Relaxed structures: Nb2VN3

In Nb2VN3, every Nb atom was replaced by Ta or W. Each began in the structure of Nb2VN3, and the atoms and the lattice relaxed within its symmetry.

Nb2VN3 (P-6m2), relaxed in RPBE (SIESTA):
{"group": "P-6m2", "cell": {"a": 2.919, "c": 8.469}, "sites": [["N", "1c", "1/3", "2/3", 0], ["N", "2h", "1/3", "2/3", 0.3448], ["Nb", "2i", "2/3", "1/3", 0.1726], ["V", "1f", "2/3", "1/3", 0.5]]}

Ta2VN3 (P-6m2), relaxed in RPBE (SIESTA):
{"group": "P-6m2", "cell": {"a": 2.916, "c": 8.489}, "sites": [["N", "1c", "1/3", "2/3", 0], ["N", "2h", "1/3", "2/3", 0.3435], ["Ta", "2i", "2/3", "1/3", 0.1729], ["V", "1f", "2/3", "1/3", 0.5]]}

W2VN3 (P-6m2), relaxed in r2SCAN (our DFT code):
{"group": "P-6m2", "cell": {"a": 2.83, "c": 8.364}, "sites": [["N", "1c", "1/3", "2/3", 0], ["N", "2h", "1/3", "2/3", 0.3403], ["V", "1f", "2/3", "1/3", 0.5], ["W", "2i", "2/3", "1/3", 0.1729]]}

W2VN3 (P-6m2), relaxed in RPBE (SIESTA):
{"group": "P-6m2", "cell": {"a": 2.861, "c": 8.464}, "sites": [["N", "1c", "1/3", "2/3", 0], ["N", "2h", "1/3", "2/3", 0.3395], ["V", "1f", "2/3", "1/3", 0.5], ["W", "2i", "2/3", "1/3", 0.1725]]}

W2VN3 (P-6m2), held on the lattice of Nb2VN3, relaxed in PBEsol (our DFT code):
{"group": "P-6m2", "cell": {"a": 2.873, "c": 8.34}, "sites": [["N", "1c", "1/3", "2/3", 0], ["N", "2h", "1/3", "2/3", 0.3391], ["V", "1f", "2/3", "1/3", 0.5], ["W", "2i", "2/3", "1/3", 0.1725]]}

W2VN3 (P-6m2), held on the lattice of Nb2VN3, relaxed in r2SCAN (our DFT code):
{"group": "P-6m2", "cell": {"a": 2.891, "c": 8.392}, "sites": [["N", "1c", "1/3", "2/3", 0], ["N", "2h", "1/3", "2/3", 0.3376], ["V", "1f", "2/3", "1/3", 0.5], ["W", "2i", "2/3", "1/3", 0.1726]]}

W2VN3 (P-6m2), held on the lattice of Nb2VN3, relaxed in RPBE (SIESTA):
{"group": "P-6m2", "cell": {"a": 2.919, "c": 8.469}, "sites": [["N", "1c", "1/3", "2/3", 0], ["N", "2h", "1/3", "2/3", 0.3372], ["V", "1f", "2/3", "1/3", 0.5], ["W", "2i", "2/3", "1/3", 0.1721]]}
